Relaxed structures: BaCu2O2

The amount of Ti in BaCu2O2 was varied, by putting it in place of one Ba atom in cells of 50 and 20 atoms. In each cell the atoms and the lattice relaxed.

BaCu2O2 (I41/amd), relaxed in HSE06:
{"group": "I4_1/amd", "origin": 2, "cell": {"a": 5.752, "c": 10.046}, "sites": [["Ba", "4b", 0, 0.25, 0.375], ["Cu", "8c", 0, 0, 0], ["O", "8e", 0, 0.25, 0.1134]]}

Ti substituting for Ba in BaCu2O2 (I41/amd), 10% Ti, spin-polarized, relaxed in r2SCAN:
{"group": "I-4", "cell": {"a": 12.854, "c": 9.631}, "sites": [["Ba", "2d", 0, 0.5, 0.75], ["Ba", "8g", 0.0927, 0.7061, 0.5024], ["Ba", "8g", 0.1026, 0.2011, 0.2449], ["Cu", "8g", 0.0087, 0.7627, 0.886], ["Cu", "8g", 0.0502, 0.0994, 0.6621], ["Cu", "8g", 0.0519, 0.603, 0.1247], ["Cu", "8g", 0.1389, 0.8101, 0.118], ["Cu", "8g", 0.1487, 0.2946, 0.6217], ["O", "4e", 0, 0, 0.2146], ["O", "4f", 0, 0.5, 0.0168], ["O", "8g", 0.0723, 0.1487, 0.9898], ["O", "8g", 0.0936, 0.1864, 0.5223], ["O", "8g", 0.0994, 0.6955, 0.7701], ["O", "8g", 0.1088, 0.7025, 0.2355], ["Ti", "2a", 0, 0, 0]]}

Ti substituting for Ba in BaCu2O2 (I41/amd), 10% Ti, spin-polarized, relaxed in PBEsol:
{"group": "I-4", "cell": {"a": 12.702, "c": 9.585}, "sites": [["Ba", "2d", 0, 0.5, 0.75], ["Ba", "8g", 0.0929, 0.7065, 0.5027], ["Ba", "8g", 0.1019, 0.2002, 0.2437], ["Cu", "8g", 0.0078, 0.7629, 0.8851], ["Cu", "8g", 0.0506, 0.1006, 0.6616], ["Cu", "8g", 0.0523, 0.6032, 0.1243], ["Cu", "8g", 0.1396, 0.8096, 0.1186], ["Cu", "8g", 0.1493, 0.2951, 0.6199], ["O", "4e", 0, 0, 0.2157], ["O", "4f", 0, 0.5, 0.0148], ["O", "8g", 0.0717, 0.1462, 0.9905], ["O", "8g", 0.0932, 0.1866, 0.519], ["O", "8g", 0.0991, 0.6952, 0.7686], ["O", "8g", 0.1106, 0.7015, 0.2378], ["Ti", "2a", 0, 0, 0]]}

Ti substituting for Ba in BaCu2O2 (I41/amd), 25% Ti, relaxed in r2SCAN:
{"group": "C222", "cell": {"a": 8.096, "b": 9.197, "c": 8.078}, "sites": [["Ba", "2b", 0, 0.5, 0], ["Ba", "4k", 0.25, 0.25, 0.2701], ["Cu", "8l", 0.11, 0.3946, 0.6081], ["Cu", "8l", 0.1125, 0.1282, 0.8461], ["O", "4g", 0, 0.2316, 0], ["O", "4h", 0, 0.2226, 0.5], ["O", "8l", 0.1795, 0.0207, 0.67], ["Ti", "2d", 0, 0, 0.5]]}

Ti substituting for Ba in BaCu2O2 (I41/amd), 25% Ti, relaxed in PBEsol:
{"group": "C222", "cell": {"a": 8.027, "b": 9.102, "c": 8.028}, "sites": [["Ba", "2b", 0, 0.5, 0], ["Ba", "4k", 0.25, 0.25, 0.269], ["Cu", "8l", 0.1102, 0.3921, 0.6108], ["Cu", "8l", 0.1155, 0.1312, 0.8454], ["O", "4g", 0, 0.2324, 0], ["O", "4h", 0, 0.2245, 0.5], ["O", "8l", 0.1807, 0.0207, 0.6696], ["Ti", "2d", 0, 0, 0.5]]}

Ti substituting for Ba in BaCu2O2 (I41/amd), 25% Ti, relaxed in HSE06:
{"group": "C222", "cell": {"a": 8.123, "b": 9.534, "c": 7.89}, "sites": [["Ba", "2b", 0, 0.5, 0], ["Ba", "4k", 0.25, 0.25, 0.2809], ["Cu", "8l", 0.1064, 0.1296, 0.8503], ["Cu", "8l", 0.1121, 0.4025, 0.6017], ["O", "4g", 0, 0.2436, 0], ["O", "4h", 0, 0.2064, 0.5], ["O", "8l", 0.1788, 0.0154, 0.6802], ["Ti", "2d", 0, 0, 0.5]]}
